Relaxed structures from a DFT study of interstitial Co in InP (F-43m)

They can include metastable forms and reference structures, such as a clean host or a free molecule. Learned potentials proposed many of the starting structures, and made any amorphous part.

A periodic cell (CoIn27P27, charge +3), relaxed in r2SCAN+rVV10:
55
Lattice="-8.8286 0 8.8286 0 8.8286 8.8286 -8.8286 8.8286 0" pbc="T T T"
In -5.905 5.9 0.174
In -2.919 0.121 2.904
In -5.898 2.965 2.979
In -8.833 5.909 2.969
In -2.967 5.874 2.973
In -5.907 8.808 2.966
P -4.431 4.414 4.44
P -7.364 7.349 4.436
P -10.288 10.329 4.466
In -5.898 0.137 5.895
In -8.817 2.961 5.897
In -2.973 2.964 5.905
In -11.63 5.897 5.894
In -5.898 5.891 5.901
In -0.167 5.897 5.907
In -8.835 8.811 5.892
In -2.96 8.805 5.909
In -5.894 11.57 5.902
P -7.36 4.413 7.365
P -4.429 7.347 7.37
P -10.295 7.371 7.4
P -13.231 10.295 7.392
P -7.398 10.257 7.404
P -10.33 13.219 7.403
In -11.814 3.013 8.815
In -5.894 2.961 8.818
In -8.824 5.878 8.826
In -2.966 5.906 8.837
In -5.89 8.807 8.838
In -8.84 11.771 8.849
In -8.893 0.122 8.879
In -11.769 8.838 8.859
P -10.318 4.441 10.304
P -13.224 7.371 10.335
P -7.396 7.37 10.302
P -16.159 10.324 10.335
P -10.313 10.31 10.317
P -4.465 10.333 10.286
P -13.23 13.216 10.296
P -7.394 13.22 10.341
P -10.311 16.183 10.315
In -5.895 5.894 11.634
In -8.837 3.005 11.781
In -8.855 8.84 11.77
In -11.782 11.771 11.788
P -10.325 7.37 13.228
P -13.223 10.252 13.231
P -7.389 10.299 13.233
P -10.287 13.217 13.233
P -13.322 16.066 13.335
P -16.015 13.36 13.447
Co -14.74 14.871 14.702
P -13.44 13.38 16.013
P -16.112 16.059 16.125
P -10.34 10.333 16.159

A periodic cell (CoIn27P27, charge +3, atomic moments summing to 1.9 μB), relaxed in r2SCAN+rVV10:
55
Lattice="-8.8286 0 8.8286 0 8.8286 8.8286 -8.8286 8.8286 0" pbc="T T T"
In -2.878 2.879 0.065
In -5.828 5.831 0.063
In -8.773 8.789 0.056
In -5.856 2.91 2.973
In -8.768 5.83 3.003
In -2.916 5.85 2.977
In -5.831 8.773 2.999
P -4.396 4.374 4.435
P -10.29 10.296 4.4
P -7.321 7.308 4.459
In -8.814 8.83 5.839
In -11.717 5.831 5.943
In -5.855 5.851 5.913
In -14.708 8.782 5.926
In -11.759 11.76 5.898
In -8.767 2.879 5.951
In -2.878 8.749 5.952
P -10.345 7.406 7.315
P -7.391 10.353 7.292
P -7.327 4.379 7.401
P -4.393 7.288 7.411
P -13.258 10.298 7.368
P -10.298 13.23 7.363
In -8.95 5.824 8.71
In -5.827 8.958 8.688
In -11.822 8.831 8.845
In -8.818 11.811 8.841
In -14.711 11.766 8.908
In -11.734 14.704 8.903
P -7.723 7.71 9.934
P -10.256 4.378 10.335
P -13.199 7.307 10.339
P -4.395 10.234 10.336
P -10.369 10.356 10.267
P -7.321 13.188 10.338
P -16.126 10.226 10.361
P -10.239 16.11 10.364
P -13.309 13.285 10.475
In -6.31 6.463 11.362
In -8.973 8.96 11.829
In -17.576 11.765 11.778
In -11.733 17.607 11.78
In -11.731 11.734 11.862
Co -13.824 13.768 12.662
P -16.015 13.285 13.182
P -13.297 16.013 13.193
P -10.246 7.288 13.267
P -13.18 10.209 13.308
P -7.324 10.236 13.262
P -10.241 13.18 13.314
In -14.624 11.732 14.76
In -17.584 14.703 14.756
P -10.246 10.219 16.242
P -13.173 13.18 16.249
P -16.124 16.11 16.249

A periodic cell (CoIn27P27, charge +3, atomic moments summing to 3.3 μB), relaxed in r2SCAN+rVV10:
55
Lattice="-8.8286 0 8.8286 0 8.8286 8.8286 -8.8286 8.8286 0" pbc="T T T"
In -0.063 0.069 0.049
In -2.943 2.972 0.029
In -5.911 5.91 0.161
In -2.92 0.07 2.904
In -0.04 2.954 2.923
In -5.893 2.96 2.978
In -8.828 5.896 2.971
In -2.972 5.886 2.98
In -5.906 8.819 2.974
P -4.431 4.414 4.439
P -7.365 7.349 4.434
P -10.302 10.305 4.457
In -5.895 0.125 5.9
In -8.822 2.96 5.907
In -2.968 2.96 5.896
In -11.636 5.907 5.891
In -5.898 5.894 5.9
In -0.162 5.915 5.898
In -8.825 8.821 5.894
In -2.974 8.832 5.909
In -5.901 11.655 5.898
P -7.359 4.415 7.367
P -10.291 7.379 7.4
P -4.431 7.355 7.367
P -13.231 10.304 7.394
P -7.388 10.29 7.387
P -10.324 13.223 7.392
In -5.9 2.961 8.825
In -8.819 5.887 8.827
In -2.968 5.907 8.827
In -5.89 8.831 8.825
In -8.842 11.777 8.847
In -11.772 8.841 8.856
P -10.313 4.458 10.314
P -13.228 7.379 10.335
P -7.395 7.39 10.295
P -16.167 10.304 10.321
P -10.316 10.314 10.312
P -4.454 10.316 10.302
P -13.233 13.223 10.299
P -7.385 13.219 10.335
P -10.308 16.16 10.316
In -5.896 5.913 11.636
In -8.853 8.855 11.773
In -11.781 11.777 11.786
P -10.333 7.393 13.23
P -13.242 10.289 13.239
P -7.386 10.304 13.242
P -10.292 13.219 13.241
P -16.131 13.309 13.325
P -13.289 16.115 13.305
Co -14.733 14.756 14.717
P -13.325 13.315 16.13
P -10.325 10.316 16.173
P -16.151 16.117 16.16

A periodic cell (CoIn27P27, charge +1, atomic moments summing to 1.9 μB), relaxed in r2SCAN+rVV10:
55
Lattice="-8.8286 0 8.8286 0 8.8286 8.8286 -8.8286 8.8286 0" pbc="T T T"
In -0.043 0.057 0.042
In -5.926 5.931 0.007
In -2.927 0.001 2.924
In -5.878 2.951 2.938
In -8.803 5.88 2.925
In -2.944 5.883 2.945
In -5.889 8.796 2.931
P -4.406 4.406 4.41
P -7.352 7.338 4.414
P -10.292 10.297 4.417
In -5.905 0.048 5.908
In -8.806 2.937 5.887
In -2.936 2.949 5.879
In -11.623 5.896 5.857
In -5.877 5.877 5.88
In -0.011 5.925 5.924
In -8.834 8.809 5.868
In -2.929 8.798 5.892
In -5.899 11.572 5.893
P -7.347 4.407 7.354
P -4.408 7.338 7.357
P -10.283 7.364 7.385
P -7.391 10.236 7.396
P -13.225 10.303 7.358
P -10.285 13.231 7.351
In -5.882 2.936 8.812
In -11.765 2.955 8.817
In -8.817 5.871 8.824
In -11.778 8.835 8.837
In -5.865 8.807 8.835
In -8.832 11.773 8.835
In -11.752 14.707 8.808
P -10.298 4.419 10.3
P -13.235 7.343 10.293
P -7.375 7.363 10.292
P -16.164 10.308 10.316
P -10.294 10.291 10.3
P -4.415 10.299 10.295
P -13.21 13.211 10.271
P -7.345 13.233 10.286
P -10.303 16.164 10.307
In -5.855 5.891 11.636
In -8.817 2.952 11.761
In -8.834 8.835 11.781
In -11.771 11.758 11.775
P -10.291 7.344 13.238
P -13.219 10.241 13.223
P -7.353 10.303 13.229
P -10.262 13.212 13.215
P -16.142 13.255 13.312
P -13.272 16.167 13.287
Co -14.297 14.246 14.306
P -13.308 13.261 16.138
P -10.315 10.312 16.168
P -16.221 16.248 16.218

A periodic cell (CoIn27P27, charge -1), relaxed in r2SCAN+rVV10:
55
Lattice="-8.8286 0 8.8286 0 8.8286 8.8286 -8.8286 8.8286 0" pbc="T T T"
In -0.086 0.094 0.086
In -8.793 5.886 2.914
P -4.411 4.404 4.416
P -7.354 7.357 4.415
P -10.305 10.289 4.41
In -5.832 11.66 5.832
In -8.807 2.915 5.891
In -5.88 5.885 5.884
In -8.837 8.837 5.887
In -11.768 11.754 5.887
P -10.295 7.334 7.343
P -13.246 10.273 7.349
P -7.341 10.297 7.345
P -10.283 13.233 7.34
P -7.355 4.408 7.359
P -4.41 7.358 7.359
In -8.841 5.878 8.844
In -2.91 5.888 8.796
In -11.769 8.814 8.818
In -5.884 8.84 8.841
In -14.718 11.744 8.809
In -8.819 11.775 8.821
P -13.19 13.196 10.217
P -10.3 4.387 10.303
P -13.237 7.339 10.291
P -7.34 7.336 10.299
P -10.286 10.28 10.289
P -4.403 10.29 10.31
P -7.335 13.229 10.29
P -10.339 16.179 10.345
P -16.188 10.344 10.353
In -14.712 8.808 11.746
In -14.648 14.657 11.654
In -11.757 5.878 11.764
In -8.816 8.814 11.772
In -11.771 11.775 11.77
In -5.883 11.75 11.774
In -17.601 11.864 11.868
In -11.854 17.594 11.855
P -10.284 7.34 13.246
P -13.199 10.225 13.202
P -10.216 13.195 13.193
P -7.345 10.27 13.254
P -16.085 13.333 13.325
P -13.325 16.099 13.328
Co -14.215 14.212 14.217
In -11.742 8.811 14.717
In -17.623 14.743 14.744
In -11.653 14.656 14.651
In -14.748 17.615 14.754
P -13.333 13.341 16.083
P -10.351 10.349 16.194
P -16.277 16.265 16.283
In -11.877 11.872 17.597
In -14.742 14.744 17.634

A periodic cell (CoIn27P27, charge -1, atomic moments summing to 1.6 μB), relaxed in r2SCAN+rVV10:
55
Lattice="-8.8286 0 8.8286 0 8.8286 8.8286 -8.8286 8.8286 0" pbc="T T T"
In -5.871 8.741 2.893
P -4.389 4.388 4.393
P -7.351 7.325 4.4
P -10.255 10.292 4.38
In -11.529 5.897 5.804
In -5.867 5.864 5.87
In -2.898 8.749 5.869
In -8.838 8.79 5.872
In -5.932 11.461 5.918
In -11.747 11.747 5.869
P -7.34 4.385 7.346
P -13.199 10.242 7.328
P -10.237 13.195 7.317
P -4.396 7.327 7.357
P -10.293 7.37 7.407
P -7.441 10.213 7.449
In -11.699 14.682 8.743
In -8.817 0.02 8.813
In -8.805 5.867 8.816
In -5.87 8.787 8.843
In -14.672 11.726 8.764
In -11.691 8.915 8.918
In -8.928 11.698 8.929
P -13.167 13.199 10.134
P -13.205 7.322 10.246
P -7.314 13.194 10.239
P -10.279 4.384 10.279
P -7.391 7.365 10.312
P -16.139 10.284 10.287
P -4.379 10.294 10.257
P -10.258 16.149 10.264
P -10.473 10.465 10.475
In -5.793 5.884 11.543
In -8.916 8.916 11.692
In -5.869 11.747 11.75
In -8.738 14.682 11.702
In -11.733 17.631 11.73
In -11.748 5.88 11.75
In -17.568 11.807 11.77
In -12.445 12.391 12.449
P -10.246 7.325 13.209
P -7.326 10.244 13.204
P -10.134 13.209 13.175
P -13.218 16.15 13.239
P -13.259 10.105 13.251
P -16.062 13.235 13.325
Co -13.97 13.936 13.976
In -8.765 11.73 14.675
In -17.622 14.693 14.691
In -14.683 17.633 14.684
P -10.289 10.288 16.141
P -13.324 13.247 16.051
P -16.175 16.187 16.176
In -11.779 11.811 17.566
In -14.692 14.693 17.62

A periodic cell (CoIn27P27, atomic moments summing to 1 μB), relaxed in r2SCAN+rVV10:
55
Lattice="-8.8286 0 8.8286 0 8.8286 8.8286 -8.8286 8.8286 0" pbc="T T T"
In -0.064 0.085 0.062
In -5.884 2.94 2.947
In -5.896 8.801 2.917
P -4.41 4.408 4.415
P -7.357 7.345 4.411
P -10.291 10.311 4.412
In -11.662 5.862 5.813
In -5.844 11.583 5.836
In -8.811 2.928 5.892
In -5.879 5.885 5.881
In -14.753 8.833 5.933
In -8.841 8.819 5.875
In -2.914 8.801 5.899
In -11.77 11.77 5.886
In -8.824 14.746 5.93
P -7.351 4.41 7.356
P -10.298 7.335 7.353
P -4.406 7.344 7.362
P -13.238 10.29 7.358
P -7.357 10.253 7.363
P -10.287 13.228 7.355
In -5.886 2.932 8.813
In -8.826 5.881 8.832
In -11.775 8.816 8.821
In -5.874 8.815 8.844
In -8.815 11.765 8.819
In -11.747 14.708 8.808
In -5.924 14.746 8.831
P -10.304 4.416 10.302
P -13.241 7.343 10.291
P -7.346 7.334 10.308
P -16.18 10.337 10.338
P -10.276 10.269 10.282
P -4.413 10.31 10.293
P -13.197 13.202 10.252
P -7.348 13.228 10.293
P -10.319 16.178 10.322
In -5.816 5.859 11.676
In -8.805 14.71 11.747
In -11.769 5.892 11.774
In -8.817 8.817 11.78
In -2.961 8.822 11.785
In -11.758 11.749 11.76
In -17.618 11.847 11.815
P -10.284 7.341 13.248
P -13.191 10.207 13.196
P -7.351 10.288 13.248
P -10.243 13.199 13.199
P -13.289 16.176 13.309
P -16.112 13.286 13.361
Co -14.239 14.195 14.234
P -13.36 13.303 16.098
P -10.341 10.341 16.188
P -16.254 16.254 16.261
In -11.832 11.854 17.615

A periodic cell (CoIn27P27, charge +2, atomic moments summing to 2.6 μB), relaxed in r2SCAN+rVV10:
55
Lattice="-8.8286 0 8.8286 0 8.8286 8.8286 -8.8286 8.8286 0" pbc="T T T"
In -0.052 0.063 0.05
In -2.961 2.955 0.015
In -5.895 5.905 0.152
In -2.92 0.06 2.913
In -0.039 2.967 2.926
In -5.897 2.96 2.974
In -8.829 5.896 2.97
In -2.97 5.89 2.979
In -5.906 8.832 2.977
P -4.43 4.416 4.439
P -7.365 7.354 4.433
P -10.3 10.311 4.45
In -5.898 0.136 5.899
In -8.831 2.962 5.901
In -2.967 2.956 5.897
In -11.653 5.904 5.902
In -5.899 5.893 5.9
In -0.137 5.896 5.911
In -8.822 8.831 5.893
In -2.966 8.82 5.905
In -5.898 11.659 5.899
P -7.363 4.416 7.365
P -10.288 7.388 7.392
P -4.427 7.351 7.368
P -13.229 10.307 7.395
P -7.38 10.287 7.394
P -10.327 13.216 7.391
In -5.899 2.957 8.824
In -8.825 5.89 8.823
In -2.966 5.889 8.827
In -5.894 8.817 8.829
In -8.838 11.774 8.85
In -11.769 8.842 8.858
P -10.328 4.456 10.298
P -13.231 7.388 10.344
P -7.39 7.376 10.3
P -16.172 10.314 10.323
P -10.31 10.314 10.318
P -4.459 10.308 10.306
P -13.234 13.217 10.294
P -7.383 13.228 10.336
P -10.312 16.158 10.311
In -5.888 5.895 11.654
In -8.851 8.842 11.775
In -11.779 11.776 11.787
P -10.322 7.377 13.241
P -13.232 10.287 13.246
P -7.393 10.313 13.237
P -10.295 13.23 13.242
P -16.134 13.286 13.318
P -13.293 16.14 13.298
Co -14.761 14.795 14.69
P -13.323 13.329 16.134
P -10.322 10.311 16.172
P -16.152 16.138 16.167

A periodic cell (CoIn27P27, charge +2, atomic moments summing to 2.6 μB), relaxed in r2SCAN+rVV10:
55
Lattice="-8.8286 0 8.8286 0 8.8286 8.8286 -8.8286 8.8286 0" pbc="T T T"
In -5.844 2.972 2.948
In -8.807 5.898 2.923
In -11.732 8.825 2.917
P -4.385 4.447 4.407
P -7.33 7.351 4.39
P -10.298 10.327 4.375
In -8.84 8.827 5.768
In -8.803 2.949 5.904
In -2.934 2.956 5.853
In -5.873 5.9 5.868
In -14.687 8.826 5.897
P -7.319 4.421 7.345
P -4.373 7.326 7.343
P -10.268 7.386 7.344
P -13.233 10.332 7.329
P -10.304 13.252 7.326
P -7.399 10.234 7.388
In -11.723 2.954 8.819
In -8.841 5.831 8.78
In -14.681 5.908 8.811
In -17.627 8.831 8.82
In -11.829 8.835 8.78
In -5.715 8.869 8.807
In -14.707 11.772 8.824
In -8.797 11.921 8.819
In -11.737 14.717 8.839
Co -8.564 8.959 9.104
P -10.22 10.241 10.242
P -10.278 4.423 10.302
P -13.215 7.36 10.29
P -7.375 7.383 10.263
P -16.162 10.296 10.286
P -4.365 10.333 10.319
P -13.215 13.226 10.284
P -7.3 13.266 10.308
P -10.269 16.184 10.286
In -8.799 2.943 11.739
In -14.704 8.825 11.741
In -11.749 5.903 11.752
In -11.77 11.795 11.812
In -14.654 14.699 11.805
In -8.809 8.862 11.939
P -13.219 10.25 13.243
P -16.178 13.23 13.238
P -10.249 13.234 13.235
P -13.213 16.209 13.234
P -10.284 7.326 13.266
P -7.291 10.336 13.27
In -11.729 8.831 14.735
In -14.658 11.796 14.688
In -17.616 14.717 14.727
In -11.767 14.702 14.68
P -10.266 10.298 16.19
P -13.216 13.233 16.194
P -16.156 16.187 16.183

A periodic cell (CoIn27P27, charge +2, atomic moments summing to 2.6 μB), relaxed in r2SCAN+rVV10:
55
Lattice="-8.8286 0 8.8286 0 8.8286 8.8286 -8.8286 8.8286 0" pbc="T T T"
In -2.941 2.921 0.021
In -5.866 2.924 2.953
In -2.903 5.776 2.978
In -6.076 8.835 2.953
In -8.838 11.754 2.956
P -4.415 4.38 4.439
P -7.383 7.321 4.448
P -10.301 10.279 4.418
In -8.814 2.933 5.895
In -11.787 5.895 5.896
In -5.87 5.873 5.891
In -8.843 8.835 5.891
In -2.909 8.804 5.946
In -11.762 11.75 5.883
In -5.931 11.818 5.947
In -8.815 14.698 5.898
P -13.259 10.295 7.347
P -7.35 4.407 7.353
P -10.271 7.316 7.362
P -4.424 7.353 7.354
P -7.363 10.268 7.383
P -10.314 13.232 7.355
In -11.756 8.823 8.697
In -5.892 2.94 8.814
In -8.805 5.866 8.848
In -2.944 5.907 8.812
In -5.866 8.821 8.849
In -0.031 8.818 8.82
In -8.817 11.817 8.813
In -5.931 14.711 8.815
P -10.277 4.382 10.294
P -7.335 7.334 10.298
P -16.221 10.311 10.262
P -4.407 10.286 10.311
P -7.352 13.232 10.337
P -13.269 13.267 10.262
P -10.311 16.177 10.296
P -13.185 7.34 10.378
P -10.322 10.244 10.379
Co -12.122 9.126 11.504
In -8.729 8.801 11.801
In -11.768 11.967 11.775
In -14.707 14.718 11.784
In -8.848 14.729 11.764
In -11.771 17.648 11.773
P -10.299 7.358 13.224
P -13.209 10.264 13.214
P -16.182 13.223 13.236
P -13.235 16.172 13.246
P -7.333 10.302 13.266
P -10.271 13.266 13.284
In -14.707 17.639 14.705
P -10.293 10.309 16.19
P -13.228 13.238 16.218
P -16.193 16.192 16.185

A periodic cell (CoIn27P27, charge +1, atomic moments summing to 1.9 μB), relaxed in r2SCAN+rVV10:
55
Lattice="-8.8286 0 8.8286 0 8.8286 8.8286 -8.8286 8.8286 0" pbc="T T T"
In -2.948 2.936 0.019
In -5.868 5.88 0.016
In -8.803 8.796 0.036
In -5.879 2.919 2.96
In -11.773 8.831 2.967
P -4.376 4.38 4.397
P -10.3 10.313 4.409
P -7.375 7.357 4.48
Co -8.464 5.455 5.64
In -11.795 5.917 5.934
In -5.754 5.885 5.86
In -14.7 8.797 5.916
In -2.947 8.789 5.891
In -8.839 8.903 5.914
In -11.752 11.768 5.905
In -8.816 14.703 5.9
P -7.409 4.385 7.324
P -4.404 7.344 7.398
P -10.319 7.412 7.382
P -13.247 10.304 7.359
P -7.336 10.314 7.38
P -10.286 13.232 7.372
In -8.861 5.915 8.83
In -5.892 8.828 8.844
In -8.822 11.772 8.841
In -11.75 14.701 8.844
In -11.795 8.877 8.882
In -14.686 11.77 8.854
P -10.287 4.402 10.289
P -13.237 7.343 10.328
P -7.348 7.331 10.296
P -16.183 10.295 10.319
P -10.273 10.307 10.338
P -4.41 10.281 10.312
P -13.227 13.247 10.323
P -7.327 13.216 10.309
P -10.307 16.178 10.327
In -8.778 14.727 11.703
In -8.82 2.957 11.778
In -11.742 5.875 11.765
In -14.68 8.847 11.78
In -8.826 8.785 11.769
In -11.746 11.785 11.789
In -14.715 14.711 11.787
P -7.33 10.23 13.233
P -10.29 7.33 13.256
P -13.219 10.304 13.28
P -16.177 13.236 13.255
P -13.238 16.174 13.252
P -10.237 13.249 13.352
In -8.848 11.546 14.735
In -14.705 11.786 14.728
P -10.333 10.218 16.249
P -13.229 13.236 16.207
P -16.175 16.16 16.21

A periodic cell (CoIn27P27, charge +1, atomic moments summing to 1.9 μB), relaxed in r2SCAN+rVV10:
55
Lattice="-8.8286 0 8.8286 0 8.8286 8.8286 -8.8286 8.8286 0" pbc="T T T"
Co -6.159 6.014 2.675
P -4.457 4.454 4.362
P -7.346 7.299 4.405
P -10.318 10.303 4.387
In -2.955 2.962 5.868
In -2.932 8.814 5.887
In -8.864 8.854 5.873
In -5.89 11.752 5.873
In -5.893 5.881 5.955
P -10.303 7.331 7.345
P -13.26 10.301 7.336
P -7.356 10.285 7.349
P -10.307 13.253 7.343
P -7.366 4.386 7.365
P -4.404 7.354 7.366
In -8.827 5.881 8.822
In -11.772 8.85 8.79
In -5.898 8.815 8.823
In -14.715 11.764 8.83
In -8.857 11.766 8.794
In -2.937 11.757 8.831
In -11.784 14.701 8.83
P -10.278 4.383 10.287
P -13.233 7.302 10.319
P -7.355 7.337 10.293
P -16.189 10.279 10.288
P -10.3 10.284 10.299
P -4.412 10.276 10.282
P -13.245 13.224 10.296
P -7.333 13.247 10.325
P -10.319 16.191 10.28
In -11.68 5.877 11.765
In -5.888 5.873 11.762
In -8.821 8.815 11.753
In -2.96 8.818 11.767
In -14.713 8.872 11.765
In -11.787 11.75 11.758
In -5.877 11.696 11.772
In -17.642 11.762 11.766
In -8.955 14.714 11.786
P -7.365 10.276 13.24
P -16.177 13.224 13.237
P -13.246 16.164 13.233
P -10.275 7.354 13.253
P -13.231 10.276 13.252
P -10.325 13.195 13.254
In -5.88 8.819 14.692
In -8.823 11.757 14.711
In -17.64 14.7 14.702
In -11.781 14.701 14.703
P -10.299 10.289 16.181
P -13.226 13.2 16.165
P -16.192 16.191 16.166
In -14.689 14.721 17.544
In -8.832 8.823 17.646

A periodic cell (CoIn27P27, atomic moments summing to 1 μB), relaxed in r2SCAN+rVV10:
55
Lattice="-8.8286 0 8.8286 0 8.8286 8.8286 -8.8286 8.8286 0" pbc="T T T"
Co -5.409 6.343 3.307
P -4.484 4.525 4.258
P -7.325 7.272 4.357
P -10.3 10.317 4.376
In -3.013 3.005 5.777
In -8.807 8.832 5.819
In -8.777 2.972 5.871
In -11.757 5.894 5.877
In -14.7 8.826 5.874
In -5.825 5.973 5.966
P -7.305 4.436 7.349
P -10.293 7.374 7.337
P -13.237 10.321 7.322
P -7.339 10.281 7.309
P -10.325 13.235 7.287
P -4.34 7.41 7.388
In -8.881 11.727 8.741
In -11.727 2.97 8.832
In -8.8 5.917 8.796
In -17.604 8.831 8.841
In -11.807 8.839 8.827
In -5.866 8.855 8.816
In -14.689 11.78 8.824
In -11.73 14.712 8.818
In -5.879 14.682 8.842
P -7.4 13.173 10.225
P -10.236 4.431 10.293
P -13.232 7.277 10.326
P -7.327 7.371 10.281
P -16.125 10.291 10.317
P -10.307 10.283 10.288
P -4.381 10.305 10.271
P -13.214 13.251 10.289
P -10.267 16.18 10.285
In -2.924 8.827 11.741
In -8.78 8.863 11.747
In -5.892 11.754 11.71
In -8.822 14.671 11.725
In -5.863 5.899 11.756
In -11.579 5.98 11.788
In -14.631 8.918 11.841
In -17.617 11.774 11.76
In -11.738 11.797 11.759
P -7.325 10.309 13.233
P -16.152 13.248 13.237
P -10.277 13.244 13.243
P -13.22 16.19 13.227
P -10.189 7.418 13.29
P -13.169 10.354 13.29
In -11.702 8.871 14.733
In -14.687 11.804 14.726
In -17.605 14.713 14.733
P -10.222 10.334 16.211
P -13.21 13.248 16.194
P -16.144 16.181 16.2

A periodic cell (CoIn27P27, charge -1), relaxed in r2SCAN+rVV10:
55
Lattice="-8.8286 0 8.8286 0 8.8286 8.8286 -8.8286 8.8286 0" pbc="T T T"
In -8.804 5.889 2.932
In -2.951 5.892 2.964
In -8.829 11.765 2.952
P -4.393 4.386 4.41
P -7.324 7.344 4.408
P -10.296 10.248 4.417
In -5.882 0.013 5.868
In -8.726 3.079 5.943
In -11.752 5.883 5.875
In -5.825 5.902 5.878
In -0.014 5.895 5.906
In -8.809 8.795 5.893
In -5.877 11.74 5.899
In -11.756 11.752 5.884
P -4.312 7.422 7.259
P -10.291 7.327 7.373
P -13.237 10.288 7.36
P -7.334 10.258 7.358
P -10.283 13.218 7.353
P -7.228 4.523 7.466
In -14.695 5.884 8.817
In -2.927 5.909 8.777
In -11.744 8.84 8.826
In -5.849 8.75 8.795
In -8.803 11.749 8.817
In -2.949 11.738 8.831
In -8.93 5.851 8.914
In -14.737 11.697 8.862
Co -6.394 5.55 9.335
P -13.344 13.362 10.177
P -10.364 4.365 10.345
P -7.324 7.349 10.269
P -13.225 7.358 10.296
P -16.201 10.259 10.322
P -10.299 10.322 10.3
P -4.41 10.254 10.285
P -7.329 13.226 10.289
P -10.283 16.173 10.284
In -8.789 8.835 11.733
In -11.825 11.91 11.668
In -14.694 8.832 11.777
In -5.862 11.746 11.76
In -11.777 17.622 11.762
In -14.799 14.685 11.875
P -10.263 7.364 13.216
P -7.353 10.32 13.25
P -13.219 10.36 13.182
P -10.278 13.252 13.229
P -13.256 16.153 13.245
P -16.223 13.196 13.319
In -11.697 8.929 14.64
P -10.237 10.357 16.168
P -13.226 13.222 16.181
P -16.173 16.188 16.183
In -8.834 8.832 17.644

A periodic cell (CoIn27P27, charge -1), relaxed in r2SCAN+rVV10:
55
Lattice="-8.8286 0 8.8286 0 8.8286 8.8286 -8.8286 8.8286 0" pbc="T T T"
In -2.878 0.099 2.875
In -8.844 5.897 2.964
P -4.404 4.407 4.409
P -7.346 7.367 4.407
P -10.238 10.365 4.392
In -5.88 5.888 5.877
In -8.832 8.842 5.869
In -11.787 11.739 5.88
In -5.906 11.731 5.904
In -8.911 14.697 5.984
P -7.345 4.4 7.344
P -10.284 7.349 7.335
P -4.409 7.368 7.345
P -13.249 10.241 7.319
P -7.372 10.282 7.369
P -10.37 13.197 7.395
In -8.832 0.032 8.824
In -8.818 5.887 8.819
In -2.966 5.894 8.838
In -11.774 8.804 8.81
In -5.872 8.845 8.828
In -14.701 11.733 8.795
In -8.832 11.777 8.836
In -5.971 14.696 8.926
P -4.393 10.365 10.239
P -10.282 4.406 10.289
P -13.24 7.33 10.298
P -7.335 7.353 10.284
P -16.182 10.325 10.313
P -10.292 10.257 10.296
P -13.237 13.209 10.275
P -10.282 16.184 10.279
P -7.392 13.199 10.377
In -14.7 8.836 11.747
In -14.66 14.73 11.742
In -11.749 5.881 11.762
In -8.809 8.806 11.779
In -5.879 11.738 11.793
In -11.759 11.757 11.754
In -17.551 11.903 11.828
P -13.141 16.227 13.142
P -13.234 10.292 13.234
P -10.28 13.209 13.236
P -10.285 7.33 13.253
P -7.317 10.239 13.258
P -16.065 13.366 13.332
In -11.748 8.836 14.699
In -8.801 11.736 14.698
In -11.751 14.729 14.663
In -14.682 17.528 14.688
Co -15.213 14.499 15.223
P -13.336 13.362 16.068
P -10.317 10.329 16.182
P -16.185 16.223 16.206
In -11.828 11.904 17.556
